Relaxed structures: MoSeTe

The amount of Sb in MoSeTe was varied, by putting it in place of one Te atom (site 3 of 4) in cells of 24 and 12 atoms. In each cell the atoms and the lattice relaxed.

MoSeTe (Pm), relaxed in optB88-vdW (CP2K):
{"group": "Pm", "cell": {"a": 6.215, "b": 3.458, "c": 13.832, "beta": 93.37}, "sites": [["Mo", "1a", 0.3975, 0, 0.5101], ["Mo", "1a", 0.9667, 0, 0.9737], ["Mo", "1b", 0.025, 0.5, 0.4973], ["Mo", "1b", 0.6052, 0.5, 0.988], ["Se", "1a", 0.3528, 0, 0.8886], ["Se", "1a", 0.7233, 0, 0.1163], ["Se", "1a", 0.802, 0, 0.5972], ["Se", "1b", 0.852, 0.5, 0.8446], ["Te", "1a", 0.1105, 0, 0.3511], ["Te", "1b", 0.2292, 0.5, 0.0977], ["Te", "1b", 0.3145, 0.5, 0.6573], ["Te", "1b", 0.6214, 0.5, 0.3876]]}

Sb substituting for Te (site 3 of 4) in MoSeTe (Pm), 12.5% Sb, relaxed in r2SCAN+D3(BJ) (VASP):
24
Lattice="0 -6.698 0 -6.142 -3.349 0.1554 0.3717 3.349 -13.5305" pbc="T T T"
Mo -3.363 -5.025 -13.254
Mo -3.363 -1.673 -13.254
Mo -5.6 -3.349 -13.002
Mo -5.603 0 -13.009
Se -1.846 -3.349 -11.959
Se -1.847 0 -11.955
Se -4.933 -5.025 -11.263
Se -4.933 -1.673 -11.263
Te -1.641 -5.022 -8.877
Te -1.641 -1.676 -8.877
Se -4.671 -6.698 -7.976
Se -4.672 -3.349 -7.981
Mo -2.251 -3.349 -6.858
Mo -2.243 0 -6.868
Mo 0.065 -5.03 -6.763
Mo 0.065 -1.668 -6.763
Te -3.67 -5.021 -5.144
Te -3.67 -1.677 -5.144
Te -0.566 -3.349 -4.746
Sb -0.552 0 -4.679
Se -4.419 -6.698 -1.452
Se -4.415 -3.349 -1.453
Te -1.4 -5.021 -1.286
Te -1.4 -1.677 -1.286

Sb substituting for Te (site 3 of 4) in MoSeTe (Pm), 12.5% Sb, relaxed in rev-vdW-DF2 (VASP):
24
Lattice="0 -6.7013 0 -6.1582 -3.3506 0.149 0.36 3.3506 -13.4706" pbc="T T T"
Mo -3.367 -5.032 -13.202
Mo -3.367 -1.67 -13.202
Mo -5.614 0 -12.955
Mo -5.607 -3.351 -12.945
Se -1.841 -3.351 -11.902
Se -1.838 0 -11.894
Se -4.93 -5.029 -11.189
Se -4.93 -1.673 -11.189
Te -1.658 -5.023 -8.87
Te -1.658 -1.678 -8.87
Se -4.705 -6.701 -7.958
Se -4.705 -3.351 -7.963
Mo -2.282 -3.351 -6.834
Mo -2.271 0 -6.847
Mo 0.034 -5.034 -6.726
Mo 0.034 -1.667 -6.726
Te -3.711 -5.025 -5.115
Te -3.711 -1.676 -5.115
Te -0.606 -3.351 -4.693
Sb -0.595 0 -4.622
Se -4.416 -6.701 -1.477
Se -4.415 -3.351 -1.483
Te -1.382 -5.022 -1.292
Te -1.382 -1.68 -1.292

Sb substituting for Te (site 3 of 4) in MoSeTe (Pm), 12.5% Sb, relaxed in optB88-vdW (CP2K):
24
Lattice="0 -6.8517 0 -6.2095 -3.4259 0.1512 0.3565 3.4259 -13.9218" pbc="T T T"
Mo -3.415 -5.141 -13.655
Mo -3.415 -1.71 -13.655
Mo -5.665 -3.426 -13.397
Mo -5.67 0 -13.405
Se -1.892 -3.426 -12.316
Se -1.891 0 -12.312
Se -5.01 -5.141 -11.627
Se -5.01 -1.711 -11.627
Te -1.698 -5.137 -9.117
Te -1.698 -1.715 -9.117
Se -4.756 -6.852 -8.201
Se -4.754 -3.426 -8.208
Mo -2.279 -3.426 -7.05
Mo -2.269 0 -7.059
Mo 0.034 -5.151 -6.947
Mo 0.034 -1.7 -6.947
Te -3.715 -5.137 -5.307
Te -3.715 -1.715 -5.307
Te -0.572 -3.426 -4.887
Sb -0.556 0 -4.808
Se -4.45 -6.852 -1.495
Se -4.445 -3.426 -1.497
Te -1.39 -5.136 -1.315
Te -1.39 -1.716 -1.315

Sb substituting for Te (site 3 of 4) in MoSeTe (Pm), 25% Sb, relaxed in r2SCAN+D3(BJ) (VASP) (doubtful: two programs disagree under rev-vdW-DF2):
12
Lattice="0 -3.3274 0 6.1174 0 -0.1412 -0.3425 0 13.5878" pbc="T T T"
Mo 2.419 -1.664 0.111
Mo 0.188 0 0.355
Se 3.928 0 1.419
Se 0.852 -1.664 2.105
Te 4.106 -1.664 4.533
Se 1.076 0 5.416
Mo 3.498 0 6.562
Mo 5.806 -1.664 6.653
Te 2.103 -1.664 8.307
Sb 5.183 0 8.766
Se 1.398 0 11.961
Te 4.405 -1.664 12.134

Sb substituting for Te (site 3 of 4) in MoSeTe (Pm), 25% Sb, relaxed in rev-vdW-DF2 (VASP) (doubtful: two programs disagree under rev-vdW-DF2):
12
Lattice="0 -3.3509 0 6.1663 0 -0.1341 -0.338 0 13.2197" pbc="T T T"
Mo 2.451 -1.675 0.058
Mo 0.211 0 0.304
Se 3.981 0 1.352
Se 0.886 -1.675 2.068
Te 4.149 -1.675 4.393
Se 1.078 0 5.299
Mo 3.518 0 6.421
Mo 5.832 -1.675 6.55
Te 2.092 -1.675 8.126
Sb 5.179 0 8.648
Se 1.426 0 11.527
Te 4.475 -1.675 11.746

Sb substituting for Te (site 3 of 4) in MoSeTe (Pm), 25% Sb, relaxed in optB88-vdW (CP2K):
12
Lattice="0 -3.4037 0 6.179 0 -0.1311 -0.3126 0 14.0635" pbc="T T T"
Mo 2.461 -1.702 0.126
Mo 0.217 0 0.373
Se 3.975 0 1.482
Se 0.867 -1.702 2.156
Te 4.119 -1.702 4.714
Se 1.069 0 5.615
Mo 3.548 0 6.79
Mo 5.843 -1.702 6.894
Te 2.125 -1.702 8.568
Sb 5.259 0 9.067
Se 1.477 0 12.418
Te 4.522 -1.702 12.603
